Relaxed structures: BaBPF10

In BaBPF10, every Ba atom was replaced by Ca, Sr or Pb. Each began in the structure of BaBPF10, and the atoms and the lattice relaxed within its symmetry.

PbBPF10 (P-62m), held on the lattice of BaBPF10, relaxed in PBE (VASP):
{"group": "P-62m", "cell": {"a": 10.579, "c": 6.248}, "sites": [["B", "3f", 0, 0.7511, 0], ["F", "3g", 0, 0.2887, 0.5], ["F", "3g", 0, 0.5946, 0.5], ["F", "6i", 0, 0.8287, 0.1863], ["F", "6j", 0.1268, 0.7363, 0], ["F", "12l", 0.128, 0.5055, 0.3126], ["P", "3g", 0, 0.443, 0.5], ["Pb", "1b", 0, 0, 0.5], ["Pb", "2c", "1/3", "2/3", 0]]}
